Relaxed structures: CdGeP2

In CdGeP2, every Ge atom was replaced by Si or Sn. Each began in the structure of CdGeP2, and the atoms and the lattice relaxed within its symmetry.

CdSnP2 (I-42d), relaxed in PBE (CP2K):
{"group": "I-42d", "cell": {"a": 6.012, "c": 11.772}, "sites": [["Cd", "4a", 0, 0, 0], ["P", "8d", 0.2434, 0.25, 0.625], ["Sn", "4b", 0, 0, 0.5]]}

CdSiP2 (I-42d), held on the lattice of CdGeP2, relaxed in r2SCAN (VASP):
{"group": "I-42d", "cell": {"a": 5.761, "c": 10.832}, "sites": [["Cd", "4a", 0, 0, 0], ["P", "8d", 0.202, 0.25, 0.625], ["Si", "4b", 0, 0, 0.5]]}
